Computed properties of La2PdCuZn4 (Amm2)

The starting structure is a calculated one from the Open Quantum Materials Database.

Structure relaxed by r2SCAN in our DFT code. Relaxed separately: the hybrid HSE06 (our DFT code) and PBEsol (our DFT code).

Computing times, on virtual CPUs of a shared Intel Xeon server
Method | k-points | One run
r2SCAN (our DFT code) | 5×9×9 | 2.9 min on 2 CPUs
PBEsol (our DFT code) | 5×9×9 | 1.7 min on 1 CPU
r2SCAN+SOC (our DFT code) | 5×9×9 | 2.2 min on 4 CPUs
HSE06 (our DFT code) | 4×7×7 | 5.2 min on 4 CPUs
One run is the wall time to compute the 8-atom cell from scratch, at fixed geometry with those k-points, plus any analysis of its bands, orbitals and charges, which differs between methods.

The resistivity is only the part that phonons cause in a perfect, ordered crystal, by the Boltzmann equation with harmonic phonons and no thermal expansion. In tests, half of 74 compounds measured 1.1 to 2 times r2SCAN's value, or 1.2 to 2.1 times PBEsol's, in part from their defects. A quarter measured more, carbides often several times as much, and a few about a third less than was computed. The mean over directions is the inverse of the mean conductivity, and is near a polycrystal's value. HSE06 tends to make a metal's bands too wide and its moments too large, so a GGA is often nearer to measurement.

data_La2PdCuZn4
_symmetry_space_group_name_H-M 'Amm2'
_symmetry_Int_Tables_number 38
_cell_length_a 7.241
_cell_length_b 4.35
_cell_length_c 9.889
_cell_angle_alpha 90
_cell_angle_beta 90
_cell_angle_gamma 90
loop_
_atom_site_label
_atom_site_fract_x
_atom_site_fract_y
_atom_site_fract_z
Cu1 0.5 0 0.8521
Zn1 0.1955 0 0.7157
Zn2 0.3154 0 0.4244
Pd1 0 0 0.2821
La1 0 0 0.0001
La2 0.5 0 0.1401

Formation energy (eV/atom): r2SCAN gives −0.468, HSE06 gives −0.507, PBEsol gives −0.435
Volume per atom (Å³): r2SCAN gives 19.47, HSE06 gives 19.96, PBEsol gives 18.81
Resistivity from phonons at 300 K (mean over directions), in μΩ cm: r2SCAN gives 45.7, PBEsol gives 40.8
Bulk modulus (GPa): PBEsol gives 81

It has no band gap in r2SCAN. It has none in HSE06 either. VdW-DF2 in the program VASP disagrees on the volume per atom, giving 22.09 Å³. PBEsol in the program GPAW has no result, as it didn't converge within the allowed steps.

At 0 K, r2SCAN finds no imaginary vibration in a supercell of 144 atoms.